Orthorhombic LaAlS2 from first principles

This crystal was built from LaGaSe2 (Pmn21) by replacing Ga by Al, then replacing Se by S.

How was it computed?
Structure relaxed by HSE06 in our DFT code. Relaxed separately: r2SCAN (our DFT code) and the machine-learned potential PET-OMat-S.

Computing times, on virtual CPUs of a shared AMD EPYC server
Method | k-points | One run
HSE06 (our DFT code) | 6×3×4 | 2 min on 1 CPU
r2SCAN (our DFT code) | 6×3×4 | 38 s on 1 CPU
mBJ (VASP) | 6×3×4 | not given
mBEEF (VASP) | 6×3×4 | not given
HISS (our DFT code) | 4×2×3 | 52 s on 1 CPU
PET-OMat-S | n/a | under 1 s on 1 CPU
One run is the wall time to compute the 8-atom cell from scratch, at fixed geometry with those k-points, plus any analysis of its bands, orbitals and charges, which differs between methods. Semilocal runs correct the energies, forces and stresses of HISS (our DFT code) for a coarse k-mesh, and a single run's time leaves them out.

A machine-learned potential finds that this structure, once disturbed, distorts and gains at least 10 meV per atom. The formation energy's elemental references include the S8 molecule.

Where are the atoms?
The crystal is orthorhombic (Pmn21). Its primitive cell in extended XYZ format, in Å:
8
Lattice="3.989 0 0 0 7.5154 0 0 0 5.7561" pbc="T T T"
Al 0 5.239 5.186
Al 1.995 2.277 2.307
S 0 0.713 2.865
S 1.995 6.802 5.743
S 0 4.208 1.475
S 1.995 3.307 4.353
La 0 1.558 5.727
La 1.995 5.957 2.849

What does the calculation predict?
Property | HSE06 | r2SCAN | PET-OMat-S
Band gap (eV) | 1.79 | 1.39 | n/a
Formation energy (eV/atom) | −1.624 | −1.677 | −1.457
Volume per atom (Å³) | 21.57 | 21.87 | 21.84
Bulk modulus (GPa) | n/a | n/a | 49
Harmonic-mean electron mass (m_e) | n/a | 1.600 | n/a
Shear modulus (GPa) | n/a | n/a | 36

In HSE06 the gap is indirect. Local-orbital PBEsol+D3 in the program SIESTA disagrees on the harmonic-mean electron mass, giving 0.696 m_e. PBEsol in our DFT code disagrees on the bulk modulus, giving 68 GPa.

What is known of its stability?
At 0 K, HSE06 finds no imaginary vibration at the zone centre, though PET-OMat-S finds it unstable, with imaginary vibration in a supercell of 32 atoms (down to 64i cm⁻¹).